Tetragonal ZrNb8 from first principles

This crystal was built from TiNb8 (I4/mmm) by replacing Ti by Zr.

How was it computed?
r2SCAN: meta-GGA DFT, gave the structure
HSE06: hybrid DFT, relaxed for itself
PBEsol: plane-wave DFT, relaxed for itself

Computing times, on virtual CPUs of a shared AMD EPYC server
Method | k-points | One run
r2SCAN | 10×10×10 | 2 min on 1 CPU
PBEsol | 10×10×10 | 72 s on 1 CPU
r2SCAN+rVV10 | 10×10×10 | 80 s on 2 CPUs
HSE06 | 10×10×10 | 65 s on 16 CPUs
HISS | 10×10×10 | 68 s on 16 CPUs
One run is the wall time to compute the 9-atom cell from scratch, at fixed geometry with those k-points, plus any analysis of its bands, orbitals and charges, which differs between methods.

r2SCAN: This metal's shear constants change too much with the k-mesh or smearing to give. HSE06 tends to make a metal's bands too wide and its moments too large, so a GGA is often nearer to measurement. The density of states is a broadened average over interpolated bands, and can be 20% or more from the value at the Fermi level itself.

Where are the atoms?
The crystal is tetragonal (I4/mmm). Its primitive cell in POSCAR format:
ZrNb8
1.0
0 0 -3.324
5.0116 -5.0116 -1.662
-5.0116 -5.0116 1.662
Zr Nb
1 8
Direct
0 0 0
0.6741 0 0.3483
0.3259 0 0.6517
0.3259 0.3483 0
0.6741 0.6517 0
0.6635 0.3365 0.6635
0.3365 0.6635 0.3365
0 0.6635 0.6635
0 0.3365 0.3365

What is known of its stability?
At 0 K, PBEsol finds no imaginary vibration at the zone centre, though the machine-learned potential MACE-MPA-0 finds almost no stiffness against one strain. In r2SCAN it is unstable against its elements.

What does the calculation predict?
Property | Method and value
Formation energy (eV/atom) | r2SCAN gives 0.029, HSE06 gives 0.042, PBEsol gives 0.023
Volume per atom (Å³) | r2SCAN gives 18.55, HSE06 gives 18.42, PBEsol gives 17.97
Bulk modulus (GPa) | r2SCAN gives 156, PBEsol gives 164
Density of states at E_F (states/eV per atom) | r2SCAN gives 1.44, HSE06 gives 1.15, PBEsol gives 1.50
Highest phonon at Γ (cm⁻¹) | PBEsol gives 213

It has no band gap in r2SCAN, and the states at the Fermi level are mainly Nb d. It has none in HSE06 or HISS either.